KLa2F7 (Cmmm)

KLa2F7 was derived from KSc2F7 (Cmmm) by replacing Sc by La.

Method
We optimised the atoms and lattice with plane-wave r2SCAN in our DFT code, keeping the symmetry. We then ran the hybrid HSE06 (our DFT code) on the result. For comparison we relaxed it with PBEsol (our DFT code).

Computing times, on virtual CPUs of a shared Intel Xeon server
Method | k-points | One run
r2SCAN (our DFT code) | 5×5×6 | 1.7 min on 1 CPU
PBEsol (our DFT code) | 5×5×6 | 58 s on 1 CPU
rSCAN (VASP) | 5×5×6 | not given
MS-PBEl (VASP) | 5×5×6 | not given
ωB97X (VASP) | 3×3×4 | not given
HSE06 (our DFT code) | 3×3×4 | 90 s on 1 CPU
One run is the wall time to compute the 10-atom cell from scratch, at fixed geometry with those k-points, plus any analysis of its bands, orbitals and charges, which differs between methods.

A machine-learned potential finds that this structure, once disturbed, distorts and gains at least 24 meV per atom.

Structure
data_KLa2F7
_symmetry_space_group_name_H-M 'Cmmm'
_symmetry_Int_Tables_number 65
_cell_length_a 7.539
_cell_length_b 11.742
_cell_length_c 4.581
_cell_angle_alpha 90
_cell_angle_beta 90
_cell_angle_gamma 90
loop_
_atom_site_label
_atom_site_fract_x
_atom_site_fract_y
_atom_site_fract_z
F1 0 0.5 0.5
F2 0 0.2616 0
F3 0.1926 0.1399 0.5
K1 0 0 0
La1 0 0.3022 0.5

Properties
Property | Method and value
Band gap (eV) | r2SCAN gives 6.70, HSE06 gives 7.98, PBEsol gives 6.09
Formation energy (eV/atom) | r2SCAN gives −4.084, PBEsol gives −3.809
Volume per atom (Å³) | r2SCAN gives 20.27, PBEsol gives 20.03
Harmonic-mean electron mass (m_e) | r2SCAN gives 0.730, PBEsol gives 0.694
Mean electronic permittivity | r2SCAN gives 2.09, PBEsol gives 2.20

In r2SCAN the gap is direct; the valence edge is mainly F p; the conduction edge is mainly La s and K s. ωB97X typically makes a semiconductor's gap 4.2 eV too wide. The hybrid ωB97X in the program VASP disagrees on the band gap, giving 12.55 eV.

Stability
At 0 K, r2SCAN finds it unstable, with imaginary vibration at the zone centre (down to 73i cm⁻¹).